Relaxed structures: NiCuAl

Films of NiCuAl with (11-20) faces were cut to different thicknesses. Each has the bulk's composition, and bare surfaces. The in-plane lattice was held at the bulk's, and all atoms relaxed.

The (11-20) surface of NiCuAl (P3m1), 4.0 Å film, relaxed in PBEsol:
18
Lattice="11.6782 0 0 0 4.6145 0 0 0 15.663" pbc="T T F"
Al 2.892 0.747 6.386
Al 10.857 0.751 6.362
Ni 1.007 3.865 6.603
Cu 8.793 3.932 6.639
Cu 6.747 0.742 6.653
Ni 4.756 3.894 6.672
Ni 1.016 1.487 7.832
Ni 4.735 1.539 7.832
Cu 8.8 1.57 7.832
Al 2.878 3.025 7.832
Cu 6.766 3.023 7.832
Al 10.805 3.023 7.832
Cu 6.747 0.742 9.01
Ni 4.756 3.894 8.991
Cu 8.793 3.932 9.024
Ni 1.007 3.865 9.06
Al 2.892 0.747 9.277
Al 10.857 0.751 9.301

The (11-20) surface of NiCuAl (P3m1), 5.3 Å film, relaxed in PBEsol:
24
Lattice="11.6782 0 0 0 4.6145 0 0 0 16.9945" pbc="T T F"
Al 10.8 0.716 6.388
Al 2.938 0.753 6.353
Cu 6.745 0.742 6.722
Ni 1.029 3.926 6.693
Ni 4.775 3.923 6.783
Cu 8.76 3.941 6.781
Cu 8.807 1.581 7.723
Al 10.81 3.015 7.74
Ni 1.012 1.509 7.757
Ni 4.742 1.538 7.784
Al 2.889 3.021 7.782
Cu 6.76 3.022 7.843
Al 2.889 0.713 9.212
Cu 6.76 0.715 9.151
Ni 1.012 3.816 9.237
Ni 4.742 3.845 9.211
Al 10.81 0.708 9.255
Cu 8.807 3.888 9.272
Ni 4.775 1.616 10.212
Cu 8.76 1.634 10.213
Ni 1.029 1.619 10.302
Cu 6.745 3.05 10.272
Al 10.8 3.023 10.607
Al 2.938 3.061 10.642

The (11-20) surface of NiCuAl (P3m1), 6.7 Å film, relaxed in PBEsol:
30
Lattice="11.6782 0 0 0 4.6145 0 0 0 18.326" pbc="T T F"
Al 2.977 0.747 6.337
Al 10.766 0.722 6.308
Ni 1.023 3.96 6.621
Cu 8.74 3.944 6.735
Cu 6.748 0.772 6.758
Ni 4.808 3.925 6.79
Ni 1.01 1.519 7.691
Al 2.877 3.034 7.724
Al 10.806 3.03 7.69
Cu 8.803 1.568 7.839
Ni 4.743 1.553 7.883
Cu 6.769 3.033 7.903
Al 2.83 0.733 9.163
Cu 6.771 0.738 9.163
Al 10.868 0.741 9.163
Ni 0.998 3.746 9.163
Ni 4.73 3.808 9.163
Cu 8.833 3.836 9.163
Ni 4.743 1.553 10.444
Cu 6.769 3.033 10.423
Cu 8.803 1.568 10.487
Ni 1.01 1.519 10.635
Al 2.877 3.034 10.602
Al 10.806 3.03 10.636
Ni 4.808 3.925 11.536
Cu 6.748 0.772 11.568
Cu 8.74 3.944 11.591
Ni 1.023 3.96 11.705
Al 2.977 0.747 11.989
Al 10.766 0.722 12.018

The (11-20) surface of NiCuAl (P3m1), 8.0 Å film, relaxed in PBEsol:
36
Lattice="11.6782 0 0 0 4.6145 0 0 0 19.6575" pbc="T T F"
Al 2.996 0.75 6.336
Al 10.766 0.723 6.305
Ni 1.028 3.98 6.637
Cu 6.75 0.797 6.78
Cu 8.728 3.965 6.801
Ni 4.822 3.954 6.867
Ni 1.006 1.53 7.715
Al 2.887 3.028 7.721
Al 10.803 3.027 7.674
Cu 8.802 1.592 7.838
Ni 4.756 1.574 7.893
Cu 6.768 3.034 7.968
Al 2.852 0.716 9.121
Al 10.836 0.725 9.116
Cu 6.762 0.724 9.195
Ni 0.993 3.766 9.152
Ni 4.738 3.817 9.257
Cu 8.812 3.829 9.256
Ni 4.738 1.51 10.401
Cu 8.812 1.522 10.402
Ni 0.993 1.459 10.506
Al 2.852 3.023 10.536
Cu 6.762 3.032 10.462
Al 10.836 3.032 10.542
Cu 6.768 0.727 11.69
Ni 4.756 3.881 11.764
Cu 8.802 3.9 11.82
Al 2.887 0.72 11.936
Ni 1.006 3.837 11.943
Al 10.803 0.72 11.983
Ni 4.822 1.647 12.791
Cu 8.728 1.657 12.856
Cu 6.75 3.105 12.878
Ni 1.028 1.673 13.021
Al 2.996 3.057 13.321
Al 10.766 3.03 13.353
